Relaxed structures: YNi4B

In YNi4B, every Ni atom was replaced by Co, Pd or Pt. Each began in the structure of YNi4B, and the atoms and the lattice relaxed within its symmetry.

YNi4B (P6/mmm), relaxed in PBEsol (GPAW):
{"group": "P6/mmm", "cell": {"a": 4.915, "c": 6.877}, "sites": [["B", "2d", "1/3", "2/3", 0.5], ["Ni", "2c", "1/3", "2/3", 0], ["Ni", "6i", 0, 0.5, 0.2906], ["Y", "1a", 0, 0, 0], ["Y", "1b", 0, 0, 0.5]]}

YCo4B (P6/mmm), spin-polarized, relaxed in PBEsol (GPAW):
{"group": "P6/mmm", "cell": {"a": 4.935, "c": 6.775}, "sites": [["B", "2d", "1/3", "2/3", 0.5], ["Co", "2c", "1/3", "2/3", 0], ["Co", "6i", 0, 0.5, 0.2863], ["Y", "1a", 0, 0, 0], ["Y", "1b", 0, 0, 0.5]]}

YPt4B (P6/mmm), held on the lattice of YNi4B, relaxed in PBEsol (GPAW):
{"group": "P6/mmm", "cell": {"a": 4.915, "c": 6.877}, "sites": [["B", "2d", "1/3", "2/3", 0.5], ["Pt", "2c", "1/3", "2/3", 0], ["Pt", "6i", 0, 0.5, 0.2954], ["Y", "1a", 0, 0, 0], ["Y", "1b", 0, 0, 0.5]]}
